Tetragonal Mn2HgPb from first principles

Mn2HgPb was built from Mn2HgGe (Pmmm; itself made from TiAl by substitution) by replacing Ge by Pb.

Method
Our DFT code relaxed the cell in PBE, with our DFT code's soft PAW datasets, plane waves to 420 eV, Gaussian smearing of 0.1 eV. That geometry also served for r2SCAN (VASP). A copy was also relaxed with the machine-learned potential PET-OMat-S.

Computing times, on virtual CPUs of a shared Intel Xeon (Granite Rapids) server
Method | k-points | One run
PBE (our DFT code) | 12×10×6 | 3.2 min on 1 CPU
r2SCAN (VASP) | 12×10×6 | not given
PET-OMat-S | n/a | under 1 s on 1 CPU
One run is the wall time to compute the 4-atom cell from scratch, at fixed geometry with those k-points, plus any analysis of its bands, orbitals and charges, which differs between methods.

A machine-learned potential finds that this structure, once disturbed, distorts and gains at least 13 meV per atom. The density of states is a broadened average over interpolated bands, and can be 20% or more from the value at the Fermi level itself. The formation energy's elemental references include antiferromagnetic fcc Mn. Bulk Mn2HgPb was computed with parallel spins. At its relaxed geometry under PBE, the lower of two antiparallel starts ends about 65 meV per magnetic atom lower, so the moment, gap and stability given are not the ground state's.

Structure
The crystal is tetragonal (P4/mmm). Its primitive cell in POSCAR format:
Mn2HgPb
1.0
3.467 0 0
0 3.467 0
0 0 6.7226
Mn Pb Hg
2 1 1
Direct
0.5 0.5 0.2205
0.5 0.5 0.7795
0 0 0.5
0 0 0

Properties
Property | PBE | PET-OMat-S | r2SCAN
Formation energy (eV/atom) | 0.431 | 0.398 | n/a
Spin moment per atom (μB) | 1.95 | n/a | 2.15
Volume per atom (Å³) | 20.20 | 20.42 | n/a
Bulk modulus (GPa) | n/a | 44 | n/a
Density of states at E_F (states/eV per atom) | 0.95 | n/a | 0.54

It has no band gap in PBE, and the states at the Fermi level are mainly Mn d. PBE in the program VASP has no result, as it relaxes the crystal to another structure.

Stability
At 0 K, PBE finds no imaginary vibration at the zone centre, though PET-OMat-S finds it unstable, with imaginary vibration in a supercell of 64 atoms (down to 33i cm⁻¹). In PBE it is unstable against its elements.